Relaxed structures: TiO2

Films of TiO2 with (110) faces were cut to different thicknesses. Each has the bulk's composition, and bare surfaces. The in-plane lattice was held at the bulk's, and all atoms relaxed.

The (110) surface of TiO2 (I41/amd), 8.0 Å film, relaxed in PBEsol (Quantum ESPRESSO):
18
Lattice="5.4705 -0.0025 0 -2.5998 4.6593 0 0 0 19.6703" pbc="T T F"
O 4.246 0.952 6.34
O -1.375 3.704 6.34
Ti 2.735 -0.001 6.814
Ti -1.3 2.33 7.563
O 2.37 1.376 7.88
O 0.501 3.281 7.88
O -0.284 1.361 9.088
O 3.154 3.295 9.088
Ti 1.435 2.328 9.357
Ti 0 0 10.314
O 1.719 0.967 10.582
O 1.152 3.69 10.582
O 4.536 0.95 11.79
O -1.665 3.707 11.79
Ti 2.735 -0.001 12.108
Ti -1.3 2.33 12.856
O 2.66 1.373 13.331
O 0.211 3.283 13.331
